Relaxed structures: Mg2MnB6

Films of Mg2MnB6 with (001) faces were cut to different thicknesses. Each has the bulk's composition, and bare surfaces. Indices refer to the conventional cell of the ordered crystal (C2/m). On the hexagonal axes of the simpler crystal in which Mg and Mn aren't told apart, (001) is of the type {10-11}. The in-plane lattice was held at the bulk's, and all atoms relaxed.

The (001) surface of Mg2MnB6 (C2/m), 6.1 Å film, spin-polarized, relaxed in PBEsol (Quantum ESPRESSO):
9
Lattice="3.0134 0 0 -1.5067 4.2354 0 0 0 17.6848" pbc="T T F"
B 0 0.883 6.688
Mg 0 3.259 6.677
B 1.507 1.359 7.088
B 1.507 2.451 8.551
Mn 0 0.618 8.842
B 0 3.021 9.134
B 0 4.112 10.597
B 0 0.353 10.997
Mg 1.507 2.212 11.008

The (001) surface of Mg2MnB6 (C2/m), 12.3 Å film, spin-polarized, relaxed in PBEsol (Quantum ESPRESSO):
18
Lattice="3.0134 0 0 -1.5067 4.2354 0 0 0 23.8275" pbc="T T F"
B 0 0.901 6.728
Mg 0 3.285 6.688
B 1.507 1.375 7.073
B 1.507 2.48 8.506
Mn 0 0.692 8.905
B 0 3.041 9.131
B 0 4.141 10.468
Mg 1.507 2.261 10.89
B 0 0.423 11.191
B 0 1.431 12.636
Mg 0 3.828 12.938
B 1.507 1.949 13.36
B 1.507 3.049 14.696
Mn 0 1.162 14.923
B 0 3.61 15.322
B 1.507 0.479 16.754
B 0 0.954 17.1
Mg 1.507 2.805 17.14

The (001) surface of Mg2MnB6 (C2/m), 18.4 Å film, spin-polarized, relaxed in PBEsol (Quantum ESPRESSO):
27
Lattice="3.0134 0 0 -1.5067 4.2354 0 0 0 29.9702" pbc="T T F"
B 0 0.89 6.718
Mg 0 3.275 6.674
B 1.507 1.367 7.067
B 1.507 2.48 8.497
Mn 0 0.695 8.897
B 0 3.041 9.12
B 0 4.143 10.459
Mg 1.507 2.264 10.883
B 0 0.424 11.181
B 0 1.438 12.626
Mg 0 3.844 12.933
B 1.507 1.967 13.337
B 1.507 3.065 14.652
Mn 0 1.236 14.985
B 0 3.643 15.318
B 1.507 0.506 16.633
Mg 1.507 2.864 17.038
B 0 1.034 17.344
B 0 2.049 18.79
Mg 1.507 0.208 19.088
B 1.507 2.564 19.511
B 1.507 3.667 20.85
Mn 0 1.777 21.073
B 0 4.228 21.473
B 1.507 1.105 22.903
B 0 1.582 23.252
Mg 1.507 3.433 23.296
